Relaxed structures: BiSBr

In BiSBr, every Br atom was replaced by Cl or I. Each began in the structure of BiSBr, and the atoms and the lattice relaxed within its symmetry.

BiSI (Pnma), held on the lattice of BiSBr, relaxed in PBE+D3(BJ) (VASP):
{"group": "Pnma", "cell": {"a": 8.153, "b": 4.054, "c": 9.73}, "sites": [["Bi", "4c", 0.1576, 0.75, 0.1191], ["I", "4c", 0.0017, 0.25, 0.337], ["S", "4c", 0.159, 0.25, 0.935]]}
